Crystal record: ScAl2Ni3 (P-3m1)

ScAl2Ni3 was built from ScNi (Pm-3m) by replacing 66.7% of the Sc by Al in an ordered pattern.

Method
Structure relaxed by PBEsol in the program VASP. Relaxed separately: the machine-learned potential PET-OMAD-S.

Computing times, on virtual CPUs of a shared Intel Xeon server
Method | k-points | One run
PBEsol (VASP) | 10×10×7 | 77 s on 1 CPU
PET-OMAD-S | n/a | under 1 s on 1 CPU
One run is the wall time to compute the 6-atom cell from scratch, at fixed geometry with those k-points, plus any analysis of its bands, orbitals and charges, which differs between methods.

The properties listed below are for a state with no moment on Ni. The thermal expansion is from quasi-harmonic theory to first order, for the perfect crystal. Against 85 measured crystals, PBEsol's mean coefficient was typically 8% off in insulators and 12% in metals, mostly too low, and one time in ten a quarter off or more. The phonons were computed in supercells, with k-meshes of their own and a smearing of 0.3 eV. The learned potential's expansion is only a rough guide: typically 10% off PBEsol's, and at times a third or more. A metal's electrons add a small part, which the learned potential leaves out. The heat capacity is that of harmonic phonons and any free electrons at the static lattice, with the work of expansion. Against 97 measured crystals, PBEsol's heat capacity was typically 1.5% off, and one time in ten 5% or more.

Structure
The crystal is trigonal (P-3m1). Its primitive cell in fractional coordinates:
a, b, c = 4.157, 4.157, 5.155 Å; α, β, γ = 90°, 90°, 60°
Al 0.3333 0.3333 0.8404
Al 0.6667 0.6667 0.1596
Sc 0 0 0.5
Ni 0 0 0
Ni 0.3333 0.3333 0.3177
Ni 0.6667 0.6667 0.6823

Properties
Property | PBEsol | PET-OMAD-S
Formation energy (eV/atom) | −0.632 | n/a
Volume per atom (Å³) | 12.86 | 12.86
Mean linear thermal expansion coefficient at 300 K (10⁻⁶/K) | 12.6 | 13.6
Heat capacity at constant pressure at 300 K (J/(K·mol of atoms)) | 23.5 | 23.3

It has no band gap in PBEsol, and the states at the Fermi level are mainly Ni d.

Stability
At 0 K, PBEsol finds no imaginary vibration at the zone centre. Its PBEsol energy of mixing from ScNi and AlNi in the Pm-3m structure is −10 meV/atom.